Relaxed structures: K2GeF6

One point defect at a time was put into K2GeF6: F vacancy; K vacancy; O interstitial. The perfect cell has 27 atoms. Its lattice was held, and the atoms relaxed.

A neutral F vacancy in K2GeF6 (P-3m1), 27-atom cell, spin-polarized, relaxed in PBEsol (Quantum ESPRESSO):
26
Lattice="5.6235 0 4.645 -2.8118 4.8701 4.645 -2.8118 -4.8701 4.645" pbc="T T T"
F 0.06 -1.509 3.645
F -1.196 0.754 3.561
F 1.419 0.718 3.671
Ge 0.049 0.013 4.647
F -2.906 -3.242 5.531
F -1.31 -0.705 5.623
F 4.17 -0.733 5.557
F 0.026 1.532 5.643
F 1.276 -0.755 5.735
F -1.598 4.183 5.69
K -0.111 -3.233 5.874
K -2.822 1.661 5.998
K 2.824 1.622 6.119
K -2.807 -1.613 7.87
K 2.865 -1.565 7.894
K -0.01 3.156 7.919
F -4.184 0.766 8.229
F -1.287 0.7 8.292
F 1.298 0.731 8.348
F 2.876 3.213 8.263
F 0.015 -1.556 8.367
Ge -0.013 -0.028 9.36
F -1.335 -0.746 10.386
F 1.284 -0.739 10.394
F -0.069 1.49 10.37
Ge -0.018 0 13.831

A neutral K vacancy in K2GeF6 (P-3m1), 27-atom cell, spin-polarized, relaxed in PBEsol (Quantum ESPRESSO):
{"group": "R3", "cell": {"a": 9.74, "c": 13.935}, "sites": [["F", "9b", 0.0037, 0.8188, 0.5963], ["F", "9b", 0.0092, 0.5131, 0.7401], ["F", "9b", 0.151, 0.8159, 0.4071], ["F", "9b", 0.1539, 0.6731, 0.9249], ["F", "9b", 0.1571, 0.8194, 0.7414], ["F", "9b", 0.1586, 0.6676, 0.5939], ["Ge", "9b", 0.0018, 0.6624, 0.6683], ["K", "3a", 0, 0, 0.1046], ["K", "3a", 0, 0, 0.7667], ["K", "9b", 0.0181, 0.3481, 0.2271]]}

A neutral O interstitial in K2GeF6 (P-3m1), 27-atom cell, relaxed in PBEsol (Quantum ESPRESSO):
28
Lattice="5.6235 0 4.645 -2.8118 4.8701 4.645 -2.8118 -4.8701 4.645" pbc="T T T"
Ge 0.013 -0.007 0.056
F 1.274 0.718 3.65
F 0.001 -1.549 3.675
F -1.326 0.734 3.664
Ge -0.02 -0.03 4.674
F -2.71 -3.328 5.658
F -1.347 -0.778 5.669
F 1.265 -0.756 5.719
F -0.035 1.469 5.701
F -1.445 4.11 5.66
F 4.436 -0.639 5.879
K -0.092 -3.235 6.041
K 2.787 1.495 6.1
K -2.737 1.572 6.1
K -0.016 3.261 7.775
K -2.89 -1.687 7.889
K 2.801 -1.649 8.069
F -0.032 -1.617 8.154
F -1.343 0.617 8.244
F -4.345 0.69 8.248
F 1.445 -4.167 8.407
F 1.247 0.688 8.372
F 2.732 3.327 8.377
Ge -0.063 -0.196 9.257
F -1.362 -1.024 10.241
F 1.252 -1.013 10.24
F 0.417 2.293 10.237
O -0.316 1.086 10.598
